Relaxed structures: PbTi3O7

In PbTi3O7, one Ti atom in 12 (site 3 of 3) was replaced by Sc, In or Sb. All runs used one cell of 44 atoms, in which the atoms and the lattice relaxed.

PbTi3O7 (P21/m), relaxed in HISS:
{"group": "P2_1/m", "cell": {"a": 6.56, "b": 3.782, "c": 10.712, "beta": 98.38}, "sites": [["O", "2e", 0.0455, 0.75, 0.3702], ["O", "2e", 0.1686, 0.75, 0.0558], ["O", "2e", 0.2521, 0.25, 0.8222], ["O", "2e", 0.2549, 0.75, 0.6154], ["O", "2e", 0.3543, 0.25, 0.479], ["O", "2e", 0.4356, 0.75, 0.2863], ["O", "2e", 0.4738, 0.25, 0.0719], ["Pb", "2e", 0.0023, 0.25, 0.1492], ["Ti", "2e", 0.2553, 0.25, 0.6549], ["Ti", "2e", 0.3042, 0.75, 0.4345], ["Ti", "2e", 0.4486, 0.75, 0.1014]]}

Sc substituting for Ti (site 3 of 3) in PbTi3O7 (P21/m), 1 in 12, spin-polarized, relaxed in r2SCAN:
44
Lattice="0 -7.6056 0 6.6324 3.8028 0.0269 -1.4858 3.8028 10.6785" pbc="T T T"
O 1.021 -6.617 0.644
O 1.021 -2.89 0.644
O 3.065 -4.753 0.818
O 2.974 -0.951 0.817
Ti 2.839 -2.859 1.128
Ti 2.839 0.957 1.128
Pb 6.375 -0.951 1.612
Pb 6.385 2.852 1.606
O 4.727 -2.822 1.867
O 4.727 0.921 1.867
O 2.484 -2.862 3.061
O 2.484 0.961 3.061
Ti 4.462 -2.848 3.705
Ti 4.462 0.946 3.705
O -0.223 -2.866 3.91
O -0.223 0.965 3.91
O 4.45 2.852 4.031
O 4.435 -0.951 4.066
Ti 1.387 -2.851 4.644
Ti 1.387 0.95 4.644
O 1.59 -0.951 5.12
O 1.633 2.852 5.127
O 3.49 -2.78 5.507
O 3.49 0.879 5.507
Sc 3.718 2.852 6.045
Ti 3.763 -0.951 6.056
O 0.792 -2.872 6.588
O 0.792 0.97 6.588
O 5.394 -0.951 6.762
O 5.492 2.852 6.876
Ti 0.647 -0.951 6.98
Ti 0.683 2.852 7.017
O 2.718 -0.951 7.649
O 2.581 2.852 7.738
O 0.462 -0.951 8.856
O 0.352 2.852 8.853
Pb -1.245 -2.833 9.112
Pb -1.245 0.931 9.112
Ti 2.313 -0.951 9.564
Ti 2.275 2.852 9.585
O 2.106 0.948 9.924
O 2.106 4.756 9.924
O 4.099 2.852 10.097
O 4.139 6.655 10.066

Sc substituting for Ti (site 3 of 3) in PbTi3O7 (P21/m), 1 in 12, spin-polarized, relaxed in PBEsol:
44
Lattice="0 -7.5777 0 6.6172 3.7889 0.0319 -1.4742 3.7889 10.6408" pbc="T T T"
O 1.017 -6.6 0.659
O 1.017 -2.872 0.659
O 3.057 -4.736 0.819
O 2.976 -0.947 0.823
Ti 2.835 -2.846 1.126
Ti 2.835 0.952 1.126
Pb 6.358 -0.947 1.618
Pb 6.36 2.842 1.602
O 4.72 -2.818 1.858
O 4.72 0.923 1.858
O 2.487 -2.851 3.055
O 2.487 0.957 3.055
Ti 4.458 -2.838 3.698
Ti 4.458 0.943 3.698
O -0.214 -2.854 3.881
O -0.214 0.959 3.881
O 4.454 2.842 4.028
O 4.44 -0.947 4.059
Ti 1.394 -2.841 4.627
Ti 1.394 0.947 4.627
O 1.597 -0.947 5.104
O 1.637 2.842 5.109
O 3.481 -2.773 5.491
O 3.481 0.878 5.491
Ti 3.754 -0.947 6.04
Sc 3.714 2.842 6.028
O 0.786 -2.86 6.563
O 0.786 0.965 6.563
O 5.38 -0.947 6.757
O 5.475 2.842 6.878
Ti 0.652 -0.947 6.957
Ti 0.689 2.842 6.994
O 2.707 -0.947 7.621
O 2.576 2.842 7.707
O 0.463 -0.947 8.832
O 0.359 2.842 8.829
Pb -1.23 -2.819 9.071
Pb -1.23 0.924 9.071
Ti 2.312 -0.947 9.535
Ti 2.276 2.842 9.554
O 2.104 0.945 9.887
O 2.104 4.739 9.887
O 4.135 6.63 10.02
O 4.097 2.842 10.052

In substituting for Ti (site 3 of 3) in PbTi3O7 (P21/m), 1 in 12, spin-polarized, relaxed in r2SCAN:
44
Lattice="0 -7.611 0 6.659 3.8055 0.04 -1.471 3.8055 10.7013" pbc="T T T"
O 1.044 -6.632 0.63
O 1.044 -2.882 0.63
O 3.086 -4.757 0.821
O 3.002 -0.951 0.822
Ti 2.848 -2.858 1.138
Ti 2.848 0.955 1.138
Pb 6.419 2.854 1.62
Pb 6.433 -0.951 1.651
O 4.744 -2.827 1.875
O 4.744 0.925 1.875
O 2.487 -2.856 3.062
O 2.487 0.953 3.062
Ti 4.486 -2.842 3.693
Ti 4.486 0.939 3.693
O -0.225 -2.864 3.919
O -0.225 0.961 3.919
O 4.473 2.854 4.018
O 4.462 -0.951 4.07
Ti 1.385 -2.849 4.651
Ti 1.385 0.946 4.651
O 1.581 -0.951 5.137
O 1.618 2.854 5.129
O 3.492 -2.755 5.507
O 3.492 0.852 5.507
Ti 3.784 -0.951 6.082
In 3.751 2.854 6.09
O 0.804 -2.876 6.604
O 0.804 0.973 6.604
O 5.418 -0.951 6.797
Ti 0.689 -0.951 7.013
Ti 0.672 2.854 7.035
O 5.562 2.854 6.998
O 2.734 -0.951 7.668
O 2.56 2.854 7.783
O 0.507 -0.951 8.906
O 0.354 2.854 8.882
Pb -1.203 -2.831 9.151
Pb -1.203 0.929 9.151
Ti 2.346 -0.951 9.606
Ti 2.317 2.854 9.629
O 2.151 0.949 9.956
O 2.151 4.76 9.956
O 4.148 2.854 10.109
O 4.195 6.66 10.073

In substituting for Ti (site 3 of 3) in PbTi3O7 (P21/m), 1 in 12, spin-polarized, relaxed in PBEsol:
44
Lattice="0 -7.5826 0 6.6481 3.7913 0.0474 -1.4566 3.7913 10.6685" pbc="T T T"
O 1.039 -6.603 0.65
O 1.039 -2.875 0.65
O 3.087 -4.739 0.83
O 2.991 -0.948 0.828
Ti 2.845 -2.847 1.139
Ti 2.845 0.951 1.139
Pb 6.413 -0.948 1.65
Pb 6.399 2.843 1.617
O 4.741 -2.815 1.865
O 4.741 0.919 1.865
O 2.497 -2.844 3.059
O 2.497 0.948 3.059
Ti 4.487 -2.829 3.686
Ti 4.487 0.934 3.686
O -0.213 -2.855 3.886
O -0.213 0.959 3.886
O 4.486 2.843 4.01
O 4.472 -0.948 4.067
Ti 1.392 -2.839 4.636
Ti 1.392 0.944 4.636
O 1.59 -0.948 5.124
O 1.621 2.843 5.113
O 3.487 -2.744 5.49
O 3.487 0.849 5.49
Ti 3.781 -0.948 6.072
In 3.762 2.843 6.084
O 0.8 -2.863 6.581
O 0.8 0.967 6.581
O 5.411 -0.948 6.797
Ti 0.704 -0.948 6.998
Ti 0.677 2.843 7.014
O 5.555 2.843 7.024
O 2.73 -0.948 7.646
O 2.555 2.843 7.76
O 0.519 -0.948 8.888
O 0.365 2.843 8.86
Pb -1.185 -2.813 9.112
Pb -1.185 0.917 9.112
Ti 2.355 -0.948 9.589
Ti 2.317 2.843 9.604
O 2.152 0.945 9.929
O 2.152 4.742 9.929
O 4.196 6.635 10.033
O 4.145 2.843 10.075

Sb substituting for Ti (site 3 of 3) in PbTi3O7 (P21/m), 1 in 12, spin-polarized, relaxed in r2SCAN:
44
Lattice="0 -7.6696 0 6.6336 3.8348 0.006 -1.5194 3.8348 10.6588" pbc="T T T"
O 1.029 -6.713 0.591
O 1.029 -2.874 0.591
O 3.021 -4.794 0.79
O 3.025 -0.959 0.793
Ti 2.815 -2.883 1.091
Ti 2.815 0.966 1.091
Pb -0.16 -4.794 1.585
Pb -0.196 -0.959 1.571
O 4.72 -2.875 1.848
O 4.72 0.958 1.848
O 2.458 -2.871 3.037
O 2.458 0.954 3.037
Ti 4.448 -2.824 3.625
Ti 4.448 0.907 3.625
O -0.27 -2.915 3.944
O -0.27 0.997 3.944
O 4.333 -0.959 4.063
O 4.37 2.876 4.091
Ti 1.354 -2.838 4.636
Ti 1.354 0.92 4.636
O 1.599 -0.959 5.096
O 1.728 2.876 5.151
O 3.5 -2.859 5.563
O 3.5 0.941 5.563
Sb 3.669 2.876 5.977
Ti 3.722 -0.959 6.06
O 0.789 -2.885 6.579
O 0.789 0.968 6.579
O 5.37 -0.959 6.713
O 5.404 2.876 6.771
Ti 0.65 -0.959 6.983
Ti 0.625 2.876 7
O 2.667 -0.959 7.617
O 2.659 2.876 7.647
O 0.42 -0.959 8.796
O 0.407 2.876 8.795
Pb 5.314 0.965 9.075
Pb 5.314 4.787 9.075
Ti 2.279 -0.959 9.588
Ti 2.285 2.876 9.633
O 2.083 0.957 9.891
O 2.083 4.795 9.891
O 4.079 2.876 10.082
O 4.079 6.711 10.064

Sb substituting for Ti (site 3 of 3) in PbTi3O7 (P21/m), 1 in 12, spin-polarized, relaxed in PBEsol (doubtful):
44
Lattice="0 -7.6309 0 6.637 3.8154 0.0153 -1.5053 3.8154 10.6608" pbc="T T T"
O 1.025 -6.667 0.625
O 1.025 -2.872 0.625
O 3.039 -4.769 0.799
O 3.004 -0.954 0.811
Ti 2.815 -2.866 1.092
Ti 2.815 0.958 1.092
Pb -0.197 -4.769 1.593
Pb -0.221 -0.954 1.574
O 4.712 -2.858 1.847
O 4.712 0.95 1.847
O 2.474 -2.869 3.054
O 2.474 0.961 3.054
Ti 4.438 -2.819 3.629
Ti 4.438 0.911 3.629
O -0.25 -2.883 3.917
O -0.25 0.975 3.917
O 4.405 -0.954 4.035
O 4.426 2.862 4.066
Ti 1.356 -2.837 4.632
Ti 1.356 0.929 4.632
O 1.612 -0.954 5.093
O 1.684 2.862 5.134
O 3.5 -2.809 5.525
O 3.5 0.902 5.525
Sb 3.718 2.862 6.019
Ti 3.744 -0.954 6.06
O 0.794 -2.871 6.564
O 0.794 0.963 6.564
O 5.386 -0.954 6.728
O 5.462 2.862 6.872
Ti 0.699 -0.954 6.997
Ti 0.648 2.862 7.012
O 2.691 -0.954 7.62
O 2.6 2.862 7.689
O 0.462 -0.954 8.814
O 0.38 2.862 8.813
Pb -1.282 -2.855 9.081
Pb -1.282 0.948 9.081
Ti 2.295 -0.954 9.604
Ti 2.288 2.862 9.634
O 2.078 0.953 9.906
O 2.078 4.77 9.906
O 4.076 2.862 10.082
O 4.098 6.677 10.055

Sb substituting for Ti (site 3 of 3) in PbTi3O7 (P21/m), 1 in 12, spin-polarized, relaxed in HSE06:
44
Lattice="0 -7.6447 0 6.616 3.8224 0.0006 -1.5242 3.8224 10.6679" pbc="T T T"
O 1.033 -6.694 0.595
O 1.033 -2.862 0.595
O 3.02 -4.778 0.772
O 3.026 -0.956 0.78
Ti 2.805 -2.874 1.116
Ti 2.805 0.963 1.116
Pb -0.157 -4.778 1.586
Pb -0.207 -0.956 1.564
O 4.703 -2.858 1.857
O 4.703 0.947 1.857
O 2.462 -2.868 3.013
O 2.462 0.956 3.013
Ti 4.446 -2.811 3.624
Ti 4.446 0.9 3.624
O -0.296 -2.905 3.926
O -0.296 0.994 3.926
O 4.298 -0.956 4.087
O 4.341 2.867 4.106
Ti 1.34 -2.818 4.651
Ti 1.34 0.906 4.651
O 1.576 -0.956 5.101
O 1.736 2.867 5.18
O 3.486 -2.844 5.559
O 3.486 0.933 5.559
Sb 3.645 2.867 5.969
Ti 3.72 -0.956 6.076
O 0.754 -2.883 6.592
O 0.754 0.972 6.592
O 5.337 -0.956 6.729
O 5.375 2.867 6.755
Ti 0.634 -0.956 6.971
Ti 0.642 2.867 7.005
O 2.651 -0.956 7.593
O 2.648 2.867 7.633
O 0.43 -0.956 8.77
O 0.43 2.867 8.778
Pb 5.305 0.965 9.091
Pb 5.305 4.769 9.091
Ti 2.26 -0.956 9.609
Ti 2.273 2.867 9.66
O 2.074 0.954 9.905
O 2.074 4.779 9.905
O 4.055 6.689 10.048
O 4.062 2.867 10.075
